Relaxed structures: Sc3In2N5

The amount of S in Sc3In2N5 was varied, by putting it in place of one N atom (next to 3 In and 3 Sc) in cells of 30 and 10 atoms. In each cell the atoms and the lattice relaxed.

S substituting for N (next to 3 In and 3 Sc) in Sc3In2N5 (R-3m), 6.67% S, relaxed in PBEsol (Quantum ESPRESSO):
30
Lattice="-4.8717 -2.8127 -0.0001 4.8716 -2.8125 0.0001 1.6242 0.9377 13.2257" pbc="T T T"
Sc -1.624 -2.813 0.016
Sc 1.625 -2.813 0.078
Sc 4.871 -2.812 0.078
N 1.619 -4.685 1.33
N 0.005 -1.872 1.328
N 3.248 -1.88 1.33
Sc -0.004 -3.745 2.579
Sc -1.621 -0.943 2.579
Sc 1.624 -0.937 2.579
N -1.619 -2.81 3.85
N 1.619 -2.809 3.855
N 0 -0.006 3.855
In 1.623 -4.687 5.142
In 3.248 -1.876 5.142
In 0.001 -1.875 5.198
N -0.001 -3.727 6.559
N -1.604 -0.95 6.559
N 1.605 -0.948 6.559
In -1.76 -2.891 7.88
In 1.761 -2.891 7.879
In 4.872 -2.655 7.879
S 0 -1.875 9.318
N -3.248 -1.875 9.382
N 3.248 -1.875 9.382
Sc 0 -3.907 10.764
Sc 3.112 -3.672 10.764
Sc 1.76 -0.859 10.764
N -1.61 -2.805 11.972
N 1.611 -2.805 11.973
N 0 -0.015 11.973

S substituting for N (next to 3 In and 3 Sc) in Sc3In2N5 (R-3m), 20% S, relaxed in PBEsol (Quantum ESPRESSO):
10
Lattice="1.6402 2.841 0 -1.6402 2.841 0 0 -1.894 13.8401" pbc="T T T"
Sc 0 0 0.177
N 0 3.788 1.471
Sc 0 1.894 2.655
N 0 0 4.001
In 0 3.788 5.227
N 0 1.894 6.716
In 0 0 7.931
S 0 3.788 9.815
Sc 0 1.894 11.58
N 0 0 12.71
